Relaxed structures: Y3NiAl3Ge2

In Y3NiAl3Ge2, one Ge atom in 6 was replaced by Si or Ga. All runs used one cell of 27 atoms, in which the atoms and the lattice relaxed.

Y3NiAl3Ge2 (P31m), relaxed in r2SCAN:
{"group": "P31m", "cell": {"a": 6.935, "c": 4.163}, "sites": [["Al", "3c", 0, 0.2265, 0.5], ["Ge", "2b", "1/3", "2/3", 0.5], ["Ni", "1a", 0, 0, 0.0002], ["Y", "3c", 0, 0.5965, 0.9999]]}

Y3NiAl3Ge2 (P31m), relaxed in PBEsol:
{"group": "P31m", "cell": {"a": 6.881, "c": 4.127}, "sites": [["Al", "3c", 0, 0.7715, 0.4999], ["Ge", "2b", "1/3", "2/3", 0.5001], ["Ni", "1a", 0, 0, 0.9998], ["Y", "3c", 0, 0.4041, 0.0001]]}

Y3NiAl3Ge2 (P31m), relaxed in r2SCAN+SOC:
{"group": "P31m", "cell": {"a": 6.935, "c": 4.163}, "sites": [["Al", "3c", 0, 0.7735, 0.5], ["Ge", "2b", "1/3", "2/3", 0.5], ["Ni", "1a", 0, 0, 0.9999], ["Y", "3c", 0, 0.4035, 0.0001]]}

Y3NiAl3Ge2 (P31m), relaxed in HISS+SOC:
{"group": "P31m", "cell": {"a": 6.902, "c": 4.161}, "sites": [["Al", "3c", 0, 0.2277, 0.5001], ["Ge", "2b", "1/3", "2/3", 0.5], ["Ni", "1a", 0, 0, 0.0002], ["Y", "3c", 0, 0.5959, 0.9999]]}

Y3NiAl3Ge2 (P31m), relaxed in HSE06:
{"group": "P31m", "cell": {"a": 6.923, "c": 4.166}, "sites": [["Al", "3c", 0, 0.7722, 0.4999], ["Ge", "2b", "1/3", "2/3", 0.5001], ["Ni", "1a", 0, 0, 0.9998], ["Y", "3c", 0, 0.4037, 0.0001]]}

Si substituting for Ge in Y3NiAl3Ge2 (P31m), 1 in 6, relaxed in r2SCAN:
{"group": "R3", "cell": {"a": 11.987, "c": 12.491}, "sites": [["Al", "9b", 0.0746, 0.8199, 0.4998], ["Al", "9b", 0.0748, 0.8169, 0.8335], ["Al", "9b", 0.075, 0.5905, 0.8333], ["Ge", "3a", 0, 0, 0.1664], ["Ge", "3a", 0, 0, 0.8337], ["Ge", "9b", 0.0001, 0.3338, 0.5], ["Ni", "9b", 0.0003, 0.6667, 0.3333], ["Si", "3a", 0, 0, 0.4999], ["Y", "9b", 0.198, 0.0637, 0.6661], ["Y", "9b", 0.1981, 0.0638, 0.3339], ["Y", "9b", 0.1986, 0.4676, 0.6667]]}

Si substituting for Ge in Y3NiAl3Ge2 (P31m), 1 in 6, relaxed in PBEsol:
{"group": "R3", "cell": {"a": 11.893, "c": 12.384}, "sites": [["Al", "9b", 0.0753, 0.8211, 0.4998], ["Al", "9b", 0.0755, 0.8183, 0.8335], ["Al", "9b", 0.0758, 0.5899, 0.8333], ["Ge", "3a", 0, 0, 0.1665], ["Ge", "3a", 0, 0, 0.8337], ["Ge", "9b", 0.0002, 0.3338, 0.5], ["Ni", "9b", 0.0003, 0.6668, 0.3333], ["Si", "3a", 0, 0, 0.4999], ["Y", "9b", 0.1978, 0.0633, 0.6661], ["Y", "9b", 0.1979, 0.0634, 0.3339], ["Y", "9b", 0.1985, 0.4678, 0.6667]]}

Si substituting for Ge in Y3NiAl3Ge2 (P31m), 1 in 6, relaxed in r2SCAN+SOC:
{"group": "R3", "cell": {"a": 11.985, "c": 12.492}, "sites": [["Al", "9b", 0.0746, 0.8199, 0.4998], ["Al", "9b", 0.0748, 0.8169, 0.8335], ["Al", "9b", 0.075, 0.5904, 0.8333], ["Ge", "3a", 0, 0, 0.1664], ["Ge", "3a", 0, 0, 0.8337], ["Ge", "9b", 0.0001, 0.3338, 0.5], ["Ni", "9b", 0.0003, 0.6667, 0.3333], ["Si", "3a", 0, 0, 0.4999], ["Y", "9b", 0.198, 0.0637, 0.6661], ["Y", "9b", 0.1981, 0.0638, 0.3339], ["Y", "9b", 0.1986, 0.4676, 0.6667]]}

Si substituting for Ge in Y3NiAl3Ge2 (P31m), 1 in 6, relaxed in HISS+SOC:
{"group": "R3", "cell": {"a": 11.929, "c": 12.485}, "sites": [["Al", "9b", 0.0748, 0.8205, 0.1664], ["Al", "9b", 0.0754, 0.59, 0.5], ["Al", "9b", 0.0754, 0.8179, 0.5001], ["Ge", "3a", 0, 0, 0.5003], ["Ge", "3a", 0, 0, 0.8332], ["Ge", "9b", 0.0002, 0.3341, 0.1667], ["Ni", "9b", 0.0001, 0.667, 0.3333], ["Si", "3a", 0, 0, 0.1666], ["Y", "9b", 0.1978, 0.0632, 0.3326], ["Y", "9b", 0.1979, 0.0634, 0.0007], ["Y", "9b", 0.1985, 0.4679, 0.3335]]}

Si substituting for Ge in Y3NiAl3Ge2 (P31m), 1 in 6, relaxed in HSE06:
{"group": "R3", "cell": {"a": 11.963, "c": 12.5}, "sites": [["Al", "9b", 0.0749, 0.8206, 0.4998], ["Al", "9b", 0.0754, 0.8179, 0.8335], ["Al", "9b", 0.0754, 0.59, 0.8333], ["Ge", "3a", 0, 0, 0.1666], ["Ge", "3a", 0, 0, 0.8336], ["Ge", "9b", 0.0002, 0.3341, 0.5], ["Ni", "9b", 0, 0.667, 0.6666], ["Si", "3a", 0, 0, 0.4999], ["Y", "9b", 0.1979, 0.0635, 0.6659], ["Y", "9b", 0.198, 0.0636, 0.3341], ["Y", "9b", 0.1986, 0.4678, 0.6668]]}

Ga substituting for Ge in Y3NiAl3Ge2 (P31m), 1 in 6, relaxed in r2SCAN:
{"group": "R3", "cell": {"a": 12.004, "c": 12.518}, "sites": [["Al", "9b", 0.0743, 0.8159, 0.5001], ["Al", "9b", 0.0753, 0.8207, 0.1667], ["Al", "9b", 0.0757, 0.5908, 0.5], ["Ga", "3a", 0, 0, 0.1665], ["Ge", "3a", 0, 0, 0.5005], ["Ge", "3a", 0, 0, 0.8328], ["Ge", "9b", 0.0006, 0.3337, 0.8333], ["Ni", "9b", 0, 0.6671, 0.6666], ["Y", "9b", 0.1982, 0.0637, 0.334], ["Y", "9b", 0.1985, 0.064, 0.9994], ["Y", "9b", 0.1985, 0.4679, 0.3334]]}

Ga substituting for Ge in Y3NiAl3Ge2 (P31m), 1 in 6, relaxed in PBEsol:
{"group": "R3", "cell": {"a": 11.912, "c": 12.407}, "sites": [["Al", "9b", 0.0751, 0.8175, 0.5], ["Al", "9b", 0.0759, 0.8216, 0.1667], ["Al", "9b", 0.0764, 0.8195, 0.8333], ["Ga", "3a", 0, 0, 0.1666], ["Ge", "3a", 0, 0, 0.5003], ["Ge", "3a", 0, 0, 0.8331], ["Ge", "9b", 0.0003, 0.3336, 0.8333], ["Ni", "9b", 0, 0.6671, 0.6666], ["Y", "9b", 0.1982, 0.0633, 0.3339], ["Y", "9b", 0.1984, 0.4682, 0.3333], ["Y", "9b", 0.1985, 0.0637, 0.9996]]}

Ga substituting for Ge in Y3NiAl3Ge2 (P31m), 1 in 6, relaxed in r2SCAN+SOC:
{"group": "R3", "cell": {"a": 12.003, "c": 12.517}, "sites": [["Al", "9b", 0.0743, 0.8159, 0.5001], ["Al", "9b", 0.0753, 0.8208, 0.1667], ["Al", "9b", 0.0757, 0.5908, 0.5], ["Ga", "3a", 0, 0, 0.1665], ["Ge", "3a", 0, 0, 0.5005], ["Ge", "3a", 0, 0, 0.8328], ["Ge", "9b", 0.0006, 0.3338, 0.8333], ["Ni", "9b", 0.0001, 0.6671, 0.6666], ["Y", "9b", 0.1982, 0.0636, 0.334], ["Y", "9b", 0.1985, 0.064, 0.9994], ["Y", "9b", 0.1985, 0.4679, 0.3334]]}

Ga substituting for Ge in Y3NiAl3Ge2 (P31m), 1 in 6, relaxed in HISS+SOC:
{"group": "R3", "cell": {"a": 11.944, "c": 12.526}, "sites": [["Al", "9b", 0.0745, 0.8166, 0.8334], ["Al", "9b", 0.0761, 0.8195, 0.1666], ["Al", "9b", 0.0763, 0.8217, 0.5], ["Ga", "3a", 0, 0, 0.4998], ["Ge", "3a", 0, 0, 0.1661], ["Ge", "3a", 0, 0, 0.834], ["Ge", "9b", 0.001, 0.334, 0.1667], ["Ni", "9b", 0.0001, 0.6671, 0.9998], ["Y", "9b", 0.1978, 0.0633, 0.6675], ["Y", "9b", 0.1982, 0.4681, 0.6668], ["Y", "9b", 0.1984, 0.0637, 0.3325]]}

Ga substituting for Ge in Y3NiAl3Ge2 (P31m), 1 in 6, relaxed in HSE06:
{"group": "R3", "cell": {"a": 11.981, "c": 12.537}, "sites": [["Al", "9b", 0.0746, 0.8168, 0.5001], ["Al", "9b", 0.0762, 0.8194, 0.8333], ["Al", "9b", 0.0762, 0.8217, 0.1667], ["Ga", "3a", 0, 0, 0.1665], ["Ge", "3a", 0, 0, 0.5007], ["Ge", "3a", 0, 0, 0.8328], ["Ge", "9b", 0.0009, 0.334, 0.8334], ["Ni", "9b", 0.0001, 0.6671, 0.6665], ["Y", "9b", 0.198, 0.0635, 0.3342], ["Y", "9b", 0.1983, 0.468, 0.3335], ["Y", "9b", 0.1986, 0.0639, 0.9992]]}
